Relaxed structures: WMoSTe3

In WMoSTe3, a fraction x of the S atoms was replaced by Se. Every composition used one cell of 12 atoms with 2 of these sites, and the atoms and the lattice relaxed.

WMoSTe3 (Imm2), relaxed in rev-vdW-DF2 (VASP):
{"group": "Imm2", "cell": {"a": 3.442, "b": 27.662, "c": 5.955}, "sites": [["Mo", "2a", 0, 0, 0.6451], ["Mo", "2b", 0, 0.5, 0.685], ["S", "4d", 0, 0.0552, 0.3301], ["Te", "4d", 0, 0.1827, 0.6662], ["Te", "4d", 0, 0.3174, 0.6697], ["Te", "4d", 0, 0.4349, 0.3344], ["W", "4d", 0, 0.2503, 0.3346]]}

WMoSTe3 (Imm2), relaxed in optB88-vdW (CP2K):
{"group": "Imm2", "cell": {"a": 3.52, "b": 28.249, "c": 6.086}, "sites": [["Mo", "2a", 0, 0, 0.3558], ["Mo", "2b", 0, 0.5, 0.3127], ["S", "4d", 0, 0.0542, 0.6691], ["Te", "4d", 0, 0.1845, 0.3341], ["Te", "4d", 0, 0.3157, 0.3312], ["Te", "4d", 0, 0.436, 0.6653], ["W", "4d", 0, 0.2502, 0.6661]]}

W2Mo2SeSTe6 (Cm), relaxed in optB88-vdW (CP2K):
{"group": "Cm", "cell": {"a": 28.996, "b": 3.54, "c": 6.121, "beta": 102.12}, "sites": [["Mo", "2a", 0.4987, 0.5, 0.3503], ["Mo", "2a", 0.4989, 0, 0.8161], ["S", "2a", 0.4462, 0.5, 0.6154], ["Se", "2a", 0.0586, 0, 0.7277], ["Te", "2a", 0.0624, 0.5, 0.2281], ["Te", "2a", 0.1849, 0, 0.5187], ["Te", "2a", 0.1851, 0.5, 0.0167], ["Te", "2a", 0.315, 0.5, 0.1485], ["Te", "2a", 0.3153, 0, 0.6459], ["Te", "2a", 0.4347, 0, 0.1007], ["W", "2a", 0.2498, 0.5, 0.4162], ["W", "2a", 0.2503, 0, 0.9156]]}

WMoSeTe3 (Imm2), relaxed in optB88-vdW (CP2K):
{"group": "Imm2", "cell": {"a": 3.561, "b": 28.422, "c": 6.158}, "sites": [["Mo", "2a", 0, 0, 0.6779], ["Mo", "2b", 0, 0.5, 0.6532], ["Se", "4d", 0, 0.4418, 0.3308], ["Te", "4d", 0, 0.0637, 0.3337], ["Te", "4d", 0, 0.1853, 0.6689], ["Te", "4d", 0, 0.3146, 0.6667], ["W", "4d", 0, 0.2498, 0.3343]]}
